Crystal record: Pt8Cu3Ag (P-4m2)

This crystal was built from Pt2Ag (Fd-3m) by replacing 75% of the Ag by Cu in an ordered pattern.

PBEsol: plane-wave DFT (our DFT code), gave the structure
HSE06: hybrid DFT (our DFT code), at the PBEsol geometry
HSEsol+SOC: hybrid DFT (our DFT code), at the PBEsol geometry

Computing times, on virtual CPUs of a shared AMD EPYC server
Method | k-points | One run
PBEsol (our DFT code) | 6×6×4 | 82 s on 1 CPU
r2SCAN (GPAW) | 6×6×4 | not given
HSE06 (our DFT code) | 6×6×4 | 83 s on 8 CPUs
HSEsol+SOC (our DFT code) | 6×6×4 | 7.4 min on 16 CPUs
One run is the wall time to compute the 12-atom cell from scratch, at fixed geometry with those k-points, plus any analysis of its bands, orbitals and charges, which differs between methods.

A machine-learned potential finds that this structure, once disturbed, distorts and gains at least 190 meV per atom. HSE06 tends to make a metal's bands too wide and its moments too large, so a GGA is often nearer to measurement. HSEsol+SOC tends to make a metal's bands too wide and its moments too large, so a GGA is often nearer to measurement. HSEsol is HSE06's screened hybrid on PBEsol in place of PBE. The density of states is a broadened average over interpolated bands, and can be 20% or more from the value at the Fermi level itself.

The crystal is tetragonal (P-4m2). Its primitive cell in POSCAR format:
Pt8Cu3Ag
1.0
3.6281 0 3.6281
3.6281 0 -3.6281
0 7.3683 0
Ag Cu Pt
1 3 8
Direct
0 0 0
0.5 0.5 0.5
0.5 0 0.2932
0 0.5 0.7068
0.2499 0 0.6252
0.748 0.5 0.1268
0 0.2499 0.3748
0.5 0.748 0.8732
0 0.7501 0.3748
0.5 0.252 0.8732
0.7501 0 0.6252
0.252 0.5 0.1268

Property | Method and value
Formation energy (eV/atom) | PBEsol gives 0.228
Volume per atom (Å³) | PBEsol gives 16.17
Density of states within 0.4 eV of E_F (states/eV per atom) | PBEsol gives 0.44, HSE06 gives 0.26, HSEsol+SOC gives 0.32

It has no band gap in PBEsol, and the states at the Fermi level are mainly Pt d. It has none in HSE06 or HSEsol+SOC either. With 8×8×5 k-points in place of 6×6×4, PBEsol gives a density of states within 0.4 eV of E_F of 0.51 states/eV per atom. The force field EAM disagrees on the volume per atom, giving 14.94 Å³.

At 0 K, PBEsol finds it unstable, with imaginary vibration at the zone centre (down to 67i cm⁻¹). In PBEsol it is unstable against its elements.